Monoclinic Li4Si2S5O from first principles

This crystal was derived from Cu2GeO3 (Imm2) by replacing Cu by Li, then replacing 83.3% of the O by S in an ordered pattern, then replacing Ge by Si.

Method
Our DFT code relaxed the cell in HSE06, with our DFT code's soft PAW datasets, plane waves to 420 eV, Gaussian smearing of 0.02 eV. That geometry also served for the hybrid RS-DDH+SOC (our DFT code). A copy was also relaxed with r2SCAN (our DFT code) and the machine-learned potential SevenNet-0.

Computing times, on virtual CPUs of a shared Intel Xeon server
Method | k-points | One run
HSE06 (our DFT code) | 4×4×4 | 2.3 min on 2 CPUs
r2SCAN (our DFT code) | 4×4×4 | 88 s on 1 CPU
mBJ (VASP) | 4×4×4 | not given
RS-DDH+SOC (our DFT code) | 3×2×3 | 5.1 min on 2 CPUs
SevenNet-0 | n/a | under 1 s on 1 CPU
One run is the wall time to compute the 12-atom cell from scratch, at fixed geometry with those k-points, plus any analysis of its bands, orbitals and charges, which differs between methods. One run of RS-DDH+SOC (our DFT code) leaves out the run for its permittivity.

The formation energy's elemental references include the S8 molecule. RS-DDH is a range-separated dielectric-dependent hybrid on PBE, with a quarter of exact exchange within the Thomas-Fermi range and a share 1/ε∞ beyond it. By the cell's electronic permittivity in r2SCAN, 1/ε∞ is 26.4%.

Structure
The crystal is monoclinic (Cm). Its primitive cell in fractional coordinates:
a, b, c = 6.562, 6.544, 6.56 Å; α, β, γ = 103.45°, 59.99°, 117.7°
S 0.6395 0.8631 0
S 0.9547 0.8945 0.3084
S 0.4476 0.3937 0.3109
S 0.2631 0.8945 0.6916
S 0.7585 0.3937 0.6891
O 0.1864 0.3142 0
Li 0.6655 0.0017 0.6681
Li 0.157 0.5023 0.674
Li 0.8311 0.5023 0.326
Li 0.3336 0.0017 0.3319
Si 0.0379 0.0161 0
Si 0.4828 0.4646 0

Si has 1 O at 1.72 to 1.73 and 3 S at 2.06 to 2.32 Å.

Properties
Property | HSE06 | r2SCAN | RS-DDH+SOC | SevenNet-0
Band gap (eV) | 2.24 | 1.49 | 3.07 | n/a
Formation energy (eV/atom) | −1.273 | −1.336 | n/a | −1.191
Volume per atom (Å³) | 18.00 | 17.62 | n/a | 18.17
Harmonic-mean hole mass (m_e) | 0.80 | 0.84 | n/a | n/a
Highest TO phonon at Γ (cm⁻¹) | n/a | n/a | n/a | 576

In HSE06 the gap is direct.

Stability
At 0 K, PBEsol in our DFT code finds almost no stiffness against one strain.